Relaxed structures: GaAl2P3

Biaxial strain was applied to GaAl2P3 in the (010) plane. Positive strain is tensile. The atoms and the rest of the lattice relaxed, so that the only stress is the imposed one.

GaAl2P3 (C222), -1% biaxial strain in the (010) plane, relaxed in PBEsol (VASP):
{"group": "C222", "cell": {"a": 5.407, "b": 16.543, "c": 5.405}, "sites": [["Al", "2a", 0, 0, 0], ["Al", "2c", 0, 0.5, 0.5], ["Al", "4h", 0, 0.1668, 0.5], ["Ga", "4g", 0, 0.3331, 0], ["P", "4k", 0.25, 0.25, 0.2494], ["P", "8l", 0.2497, 0.4165, 0.75]]}

GaAl2P3 (C222), -2% biaxial strain in the (010) plane, relaxed in PBEsol (VASP):
{"group": "C222", "cell": {"a": 5.352, "b": 16.701, "c": 5.35}, "sites": [["Al", "2a", 0, 0, 0], ["Al", "2c", 0, 0.5, 0.5], ["Al", "4h", 0, 0.1668, 0.5], ["Ga", "4g", 0, 0.3331, 0], ["P", "4k", 0.25, 0.25, 0.2495], ["P", "8l", 0.2497, 0.4164, 0.7499]]}

GaAl2P3 (C222), -3% biaxial strain in the (010) plane, relaxed in PBEsol (VASP):
{"group": "C222", "cell": {"a": 5.297, "b": 16.856, "c": 5.295}, "sites": [["Al", "2a", 0, 0, 0], ["Al", "2c", 0, 0.5, 0.5], ["Al", "4h", 0, 0.1668, 0.5], ["Ga", "4g", 0, 0.3331, 0], ["P", "4k", 0.25, 0.25, 0.2496], ["P", "8l", 0.2498, 0.4164, 0.7499]]}

GaAl2P3 (C222), -3% biaxial strain in the (010) plane, other dimensions held, relaxed in PBEsol (VASP):
{"group": "C222", "cell": {"a": 5.297, "b": 16.382, "c": 5.295}, "sites": [["Al", "2a", 0, 0, 0], ["Al", "2c", 0, 0.5, 0.5], ["Al", "4h", 0, 0.1668, 0.5], ["Ga", "4g", 0, 0.3332, 0], ["P", "4k", 0.25, 0.25, 0.2492], ["P", "8l", 0.2496, 0.4164, 0.75]]}
